Relaxed structures: Ca5Se4Te

Biaxial strain was applied to Ca5Se4Te in the (001) plane. Positive strain is tensile. The atoms and the rest of the lattice relaxed, so that the only stress is the imposed one.

Ca5Se4Te (I4/m), relaxed in WC (GPAW):
{"group": "I4/m", "cell": {"a": 9.43, "c": 5.983}, "sites": [["Ca", "2a", 0, 0, 0], ["Ca", "8h", 0.1047, 0.6896, 0.5], ["Se", "8h", 0.1028, 0.6992, 0], ["Te", "2b", 0, 0, 0.5]]}

Ca5Se4Te (I4/m), relaxed in r2SCAN+D3(BJ)-ATM (our DFT code):
{"group": "I4/m", "cell": {"a": 9.473, "c": 6.01}, "sites": [["Ca", "2a", 0, 0, 0], ["Ca", "8h", 0.1048, 0.6897, 0.5], ["Se", "8h", 0.1026, 0.6991, 0], ["Te", "2b", 0, 0, 0.5]]}

Ca5Se4Te (I4/m), -1% biaxial strain in the (001) plane, relaxed in r2SCAN (our DFT code):
{"group": "I4/m", "cell": {"a": 9.429, "c": 6.064}, "sites": [["Ca", "2a", 0, 0, 0], ["Ca", "8h", 0.1047, 0.6897, 0.5], ["Se", "8h", 0.1027, 0.6992, 0], ["Te", "2b", 0, 0, 0.5]]}

Ca5Se4Te (I4/m), -1% biaxial strain in the (001) plane, relaxed in PBEsol (our DFT code):
{"group": "I4/m", "cell": {"a": 9.319, "c": 5.991}, "sites": [["Ca", "2a", 0, 0, 0], ["Ca", "8h", 0.1045, 0.6895, 0.5], ["Se", "8h", 0.103, 0.6994, 0], ["Te", "2b", 0, 0, 0.5]]}

Ca5Se4Te (I4/m), -1% biaxial strain in the (001) plane, relaxed in WC (GPAW):
{"group": "I4/m", "cell": {"a": 9.336, "c": 6.002}, "sites": [["Ca", "2a", 0, 0, 0], ["Ca", "8h", 0.1045, 0.6896, 0.5], ["Se", "8h", 0.1031, 0.6994, 0], ["Te", "2b", 0, 0, 0.5]]}

Ca5Se4Te (I4/m), -1% biaxial strain in the (001) plane, relaxed in r2SCAN+D3(BJ)-ATM (our DFT code):
{"group": "I4/m", "cell": {"a": 9.378, "c": 6.029}, "sites": [["Ca", "2a", 0, 0, 0], ["Ca", "8h", 0.1046, 0.6896, 0.5], ["Se", "8h", 0.1028, 0.6993, 0], ["Te", "2b", 0, 0, 0.5]]}

Ca5Se4Te (I4/m), -2% biaxial strain in the (001) plane, relaxed in r2SCAN (our DFT code):
{"group": "I4/m", "cell": {"a": 9.334, "c": 6.085}, "sites": [["Ca", "2a", 0, 0, 0], ["Ca", "8h", 0.1045, 0.6896, 0.5], ["Se", "8h", 0.1029, 0.6994, 0], ["Te", "2b", 0, 0, 0.5]]}

Ca5Se4Te (I4/m), -2% biaxial strain in the (001) plane, relaxed in PBEsol (our DFT code):
{"group": "I4/m", "cell": {"a": 9.224, "c": 6.011}, "sites": [["Ca", "2a", 0, 0, 0], ["Ca", "8h", 0.1042, 0.6894, 0.5], ["Se", "8h", 0.1033, 0.6997, 0], ["Te", "2b", 0, 0, 0.5]]}

Ca5Se4Te (I4/m), -2% biaxial strain in the (001) plane, relaxed in WC (GPAW):
{"group": "I4/m", "cell": {"a": 9.241, "c": 6.022}, "sites": [["Ca", "2a", 0, 0, 0], ["Ca", "8h", 0.1042, 0.6895, 0.5], ["Se", "8h", 0.1033, 0.6997, 0], ["Te", "2b", 0, 0, 0.5]]}

Ca5Se4Te (I4/m), -2% biaxial strain in the (001) plane, relaxed in r2SCAN+D3(BJ)-ATM (our DFT code):
{"group": "I4/m", "cell": {"a": 9.283, "c": 6.048}, "sites": [["Ca", "2a", 0, 0, 0], ["Ca", "8h", 0.1044, 0.6896, 0.5], ["Se", "8h", 0.103, 0.6995, 0], ["Te", "2b", 0, 0, 0.5]]}

Ca5Se4Te (I4/m), -3% biaxial strain in the (001) plane, relaxed in r2SCAN (our DFT code):
{"group": "I4/m", "cell": {"a": 9.239, "c": 6.107}, "sites": [["Ca", "2a", 0, 0, 0], ["Ca", "8h", 0.1042, 0.6895, 0.5], ["Se", "8h", 0.1031, 0.6996, 0], ["Te", "2b", 0, 0, 0.5]]}

Ca5Se4Te (I4/m), -3% biaxial strain in the (001) plane, relaxed in PBEsol (our DFT code):
{"group": "I4/m", "cell": {"a": 9.13, "c": 6.03}, "sites": [["Ca", "2a", 0, 0, 0], ["Ca", "8h", 0.104, 0.6893, 0.5], ["Se", "8h", 0.1035, 0.6999, 0], ["Te", "2b", 0, 0, 0.5]]}

Ca5Se4Te (I4/m), -3% biaxial strain in the (001) plane, relaxed in WC (GPAW):
{"group": "I4/m", "cell": {"a": 9.147, "c": 6.042}, "sites": [["Ca", "2a", 0, 0, 0], ["Ca", "8h", 0.104, 0.6894, 0.5], ["Se", "8h", 0.1035, 0.6999, 0], ["Te", "2b", 0, 0, 0.5]]}

Ca5Se4Te (I4/m), -3% biaxial strain in the (001) plane, relaxed in r2SCAN+D3(BJ)-ATM (our DFT code):
{"group": "I4/m", "cell": {"a": 9.189, "c": 6.067}, "sites": [["Ca", "2a", 0, 0, 0], ["Ca", "8h", 0.1041, 0.6895, 0.5], ["Se", "8h", 0.1032, 0.6997, 0], ["Te", "2b", 0, 0, 0.5]]}

Ca5Se4Te (I4/m), -3% biaxial strain in the (001) plane, other dimensions held, relaxed in r2SCAN (our DFT code):
{"group": "I4/m", "cell": {"a": 9.239, "c": 6.043}, "sites": [["Ca", "2a", 0, 0, 0], ["Ca", "8h", 0.1043, 0.6895, 0.5], ["Se", "8h", 0.1031, 0.6996, 0], ["Te", "2b", 0, 0, 0.5]]}

Ca5Se4Te (I4/m), -3% biaxial strain in the (001) plane, other dimensions held, relaxed in PBEsol (our DFT code):
{"group": "I4/m", "cell": {"a": 9.13, "c": 5.972}, "sites": [["Ca", "2a", 0, 0, 0], ["Ca", "8h", 0.104, 0.6894, 0.5], ["Se", "8h", 0.1035, 0.6999, 0], ["Te", "2b", 0, 0, 0.5]]}

Ca5Se4Te (I4/m), -3% biaxial strain in the (001) plane, other dimensions held, relaxed in WC (GPAW):
{"group": "I4/m", "cell": {"a": 9.147, "c": 5.983}, "sites": [["Ca", "2a", 0, 0, 0], ["Ca", "8h", 0.104, 0.6894, 0.5], ["Se", "8h", 0.1035, 0.6999, 0], ["Te", "2b", 0, 0, 0.5]]}

Ca5Se4Te (I4/m), -3% biaxial strain in the (001) plane, other dimensions held, relaxed in r2SCAN+D3(BJ)-ATM (our DFT code):
{"group": "I4/m", "cell": {"a": 9.189, "c": 6.01}, "sites": [["Ca", "2a", 0, 0, 0], ["Ca", "8h", 0.1041, 0.6895, 0.5], ["Se", "8h", 0.1033, 0.6997, 0], ["Te", "2b", 0, 0, 0.5]]}
